Relaxed structures: Cr

Films of Cr with (111) faces were cut to different thicknesses. Each has the bulk's composition, and bare surfaces. The in-plane lattice was held at the bulk's, and all atoms relaxed.

The (111) surface of Cr (Im-3m), 4.1 Å film, relaxed in r2SCAN (VASP):
5
Lattice="3.988 0 0 -1.994 3.4537 0 0 0 16.2527" pbc="T T F"
Cr 0 2.302 6.746
Cr 1.994 1.151 7.414
Cr 0 0 8.126
Cr 0 2.302 8.839
Cr 1.994 1.151 9.506

The (111) surface of Cr (Im-3m), 4.1 Å film, relaxed in PBEsol (Quantum ESPRESSO):
5
Lattice="3.9805 0 0 -1.9903 3.4473 0 0 0 16.2527" pbc="T T F"
Cr 0 2.298 6.737
Cr 1.99 1.149 7.412
Cr 0 0 8.126
Cr 0 2.298 8.841
Cr 1.99 1.149 9.515

The (111) surface of Cr (Im-3m), 8.9 Å film, relaxed in r2SCAN (VASP):
11
Lattice="3.988 0 0 -1.994 3.4537 0 0 0 21.1318" pbc="T T F"
Cr 0 2.302 6.741
Cr 1.994 1.151 7.401
Cr 0 0 8.013
Cr 0 2.302 8.911
Cr 1.994 1.151 9.725
Cr 0 0 10.566
Cr 0 2.302 11.407
Cr 1.994 1.151 12.221
Cr 0 0 13.118
Cr 0 2.302 13.73
Cr 1.994 1.151 14.391

The (111) surface of Cr (Im-3m), 8.9 Å film, relaxed in PBEsol (Quantum ESPRESSO):
11
Lattice="3.9805 0 0 -1.9903 3.4473 0 0 0 21.1318" pbc="T T F"
Cr 0 2.298 6.743
Cr 1.99 1.149 7.41
Cr 0 0 8.01
Cr 0 2.298 8.927
Cr 1.99 1.149 9.729
Cr 0 0 10.566
Cr 0 2.298 11.403
Cr 1.99 1.149 12.205
Cr 0 0 13.122
Cr 0 2.298 13.722
Cr 1.99 1.149 14.389

The (111) surface of Cr (Im-3m), 11.4 Å film, relaxed in r2SCAN (VASP):
14
Lattice="3.988 0 0 -1.994 3.4537 0 0 0 23.5713" pbc="T T F"
Cr 0 2.302 6.725
Cr 1.994 1.151 7.395
Cr 0 0 8.036
Cr 0 2.302 8.91
Cr 1.994 1.151 9.714
Cr 0 0 10.568
Cr 0 2.302 11.363
Cr 1.994 1.151 12.208
Cr 0 0 13.004
Cr 0 2.302 13.857
Cr 1.994 1.151 14.661
Cr 0 0 15.535
Cr 0 2.302 16.176
Cr 1.994 1.151 16.846

The (111) surface of Cr (Im-3m), 11.4 Å film, relaxed in PBEsol (Quantum ESPRESSO):
14
Lattice="3.9805 0 0 -1.9903 3.4473 0 0 0 23.5713" pbc="T T F"
Cr 0 2.298 6.732
Cr 1.99 1.149 7.401
Cr 0 0 8.028
Cr 0 2.298 8.93
Cr 1.99 1.149 9.719
Cr 0 0 10.571
Cr 0 2.298 11.362
Cr 1.99 1.149 12.21
Cr 0 0 13.001
Cr 0 2.298 13.853
Cr 1.99 1.149 14.641
Cr 0 0 15.543
Cr 0 2.298 16.17
Cr 1.99 1.149 16.839
